Relaxed structures: SO2

Hydrostatic pressure was applied to SO2. The atoms and the lattice relaxed at each pressure.

SO2 (Aea2), relaxed in rVV10 (our DFT code) (doubtful: two programs disagree under rVV10):
{"group": "Aea2", "cell": {"a": 5.939, "b": 5.768, "c": 5.999}, "sites": [["O", "8b", 0.1424, 0.342, 0.3783], ["S", "4a", 0, 0, 0.0074]]}

SO2 (Aea2), relaxed in LDA (VASP):
{"group": "Aea2", "cell": {"a": 5.625, "b": 5.496, "c": 5.715}, "sites": [["O", "8b", 0.1486, 0.338, 0.376], ["S", "4a", 0, 0, 0.012]]}

SO2 (Aea2), relaxed in BEEF-vdW (VASP):
{"group": "Aea2", "cell": {"a": 6.316, "b": 6.153, "c": 6.384}, "sites": [["O", "8b", 0.1334, 0.3533, 0.3819], ["S", "4a", 0, 0, 0.0002]]}

SO2 (Aea2), relaxed in r2SCAN+D4 (VASP):
{"group": "Aea2", "cell": {"a": 5.857, "b": 5.784, "c": 5.998}, "sites": [["O", "8b", 0.1437, 0.3468, 0.3792], ["S", "4a", 0, 0, 0.0056]]}

SO2 (Aea2), relaxed in rev-vdW-DF2 (CP2K):
{"group": "Aea2", "cell": {"a": 6.011, "b": 5.875, "c": 6.087}, "sites": [["O", "8b", 0.1438, 0.3454, 0.3792], ["S", "4a", 0, 0, 0.0057]]}

SO2 (Aea2), at 1 GPa, relaxed in rVV10 (our DFT code) (doubtful: two programs disagree under rVV10):
{"group": "Aea2", "cell": {"a": 5.823, "b": 5.663, "c": 5.839}, "sites": [["O", "8b", 0.1449, 0.3394, 0.3769], ["S", "4a", 0, 0, 0.0103]]}

SO2 (Aea2), at 1 GPa, relaxed in r2SCAN+D3(BJ) (our DFT code) (doubtful: two programs disagree under rVV10):
{"group": "Aea2", "cell": {"a": 5.779, "b": 5.705, "c": 5.866}, "sites": [["O", "8b", 0.1454, 0.344, 0.3779], ["S", "4a", 0, 0, 0.0081]]}

SO2 (Aea2), at 1 GPa, relaxed in LDA (VASP):
{"group": "Aea2", "cell": {"a": 5.546, "b": 5.427, "c": 5.603}, "sites": [["O", "8b", 0.1505, 0.3363, 0.3749], ["S", "4a", 0, 0, 0.0143]]}

SO2 (Aea2), at 1 GPa, relaxed in BEEF-vdW (VASP):
{"group": "Aea2", "cell": {"a": 6.129, "b": 5.973, "c": 6.162}, "sites": [["O", "8b", 0.1371, 0.3492, 0.3803], ["S", "4a", 0, 0, 0.0035]]}

SO2 (Aea2), at 1 GPa, relaxed in r2SCAN+D4 (VASP):
{"group": "Aea2", "cell": {"a": 5.752, "b": 5.666, "c": 5.825}, "sites": [["O", "8b", 0.1453, 0.3433, 0.3777], ["S", "4a", 0, 0, 0.0086]]}

SO2 (Aea2), at 1 GPa, relaxed in rev-vdW-DF2 (CP2K):
{"group": "Aea2", "cell": {"a": 5.877, "b": 5.747, "c": 5.884}, "sites": [["O", "8b", 0.1478, 0.3435, 0.3774], ["S", "4a", 0, 0, 0.0093]]}

SO2 (Aea2), at 2 GPa, relaxed in HSE06+D3 (VASP):
{"group": "Aea2", "cell": {"a": 5.804, "b": 5.672, "c": 5.844}, "sites": [["O", "8b", 0.1422, 0.3443, 0.3785], ["S", "4a", 0, 0, 0.007]]}

SO2 (Aea2), at 2 GPa, relaxed in rVV10 (our DFT code):
{"group": "Aea2", "cell": {"a": 5.74, "b": 5.59, "c": 5.731}, "sites": [["O", "8b", 0.1467, 0.3376, 0.3758], ["S", "4a", 0, 0, 0.0124]]}

SO2 (Aea2), at 2 GPa, relaxed in r2SCAN+D3(BJ) (our DFT code):
{"group": "Aea2", "cell": {"a": 5.694, "b": 5.619, "c": 5.743}, "sites": [["O", "8b", 0.1471, 0.3416, 0.3768], ["S", "4a", 0, 0, 0.0104]]}

SO2 (Aea2), at 2 GPa, relaxed in LDA (VASP):
{"group": "Aea2", "cell": {"a": 5.487, "b": 5.369, "c": 5.519}, "sites": [["O", "8b", 0.1516, 0.3345, 0.3739], ["S", "4a", 0, 0, 0.0161]]}

SO2 (Aea2), at 2 GPa, relaxed in BEEF-vdW (VASP):
{"group": "Aea2", "cell": {"a": 5.996, "b": 5.841, "c": 6.014}, "sites": [["O", "8b", 0.1397, 0.346, 0.3791], ["S", "4a", 0, 0, 0.0058]]}

SO2 (Aea2), at 2 GPa, relaxed in r2SCAN+D4 (VASP):
{"group": "Aea2", "cell": {"a": 5.671, "b": 5.588, "c": 5.711}, "sites": [["O", "8b", 0.1471, 0.3414, 0.3767], ["S", "4a", 0, 0, 0.0107]]}

SO2 (Aea2), at 2 GPa, relaxed in rev-vdW-DF2 (CP2K):
{"group": "Aea2", "cell": {"a": 5.784, "b": 5.64, "c": 5.762}, "sites": [["O", "8b", 0.1477, 0.3387, 0.3762], ["S", "4a", 0, 0, 0.0116]]}

SO2 (Aea2), at 3 GPa, relaxed in rVV10 (our DFT code):
{"group": "Aea2", "cell": {"a": 5.676, "b": 5.532, "c": 5.648}, "sites": [["O", "8b", 0.1482, 0.3362, 0.375], ["S", "4a", 0, 0, 0.0141]]}

SO2 (Aea2), at 3 GPa, relaxed in r2SCAN+D3(BJ) (our DFT code):
{"group": "Aea2", "cell": {"a": 5.628, "b": 5.552, "c": 5.652}, "sites": [["O", "8b", 0.1484, 0.3398, 0.3759], ["S", "4a", 0, 0, 0.0122]]}

SO2 (Aea2), at 3 GPa, relaxed in LDA (VASP):
{"group": "Aea2", "cell": {"a": 5.44, "b": 5.324, "c": 5.45}, "sites": [["O", "8b", 0.1525, 0.3331, 0.3732], ["S", "4a", 0, 0, 0.0177]]}

SO2 (Aea2), at 3 GPa, relaxed in BEEF-vdW (VASP):
{"group": "Aea2", "cell": {"a": 5.895, "b": 5.737, "c": 5.897}, "sites": [["O", "8b", 0.1419, 0.3434, 0.3781], ["S", "4a", 0, 0, 0.0078]]}

SO2 (Aea2), at 3 GPa, relaxed in r2SCAN+D4 (VASP):
{"group": "Aea2", "cell": {"a": 5.606, "b": 5.526, "c": 5.626}, "sites": [["O", "8b", 0.1485, 0.3397, 0.3758], ["S", "4a", 0, 0, 0.0123]]}

SO2 (Aea2), at 3 GPa, relaxed in rev-vdW-DF2 (CP2K):
{"group": "Aea2", "cell": {"a": 5.707, "b": 5.565, "c": 5.666}, "sites": [["O", "8b", 0.1472, 0.3347, 0.3752], ["S", "4a", 0, 0, 0.0136]]}
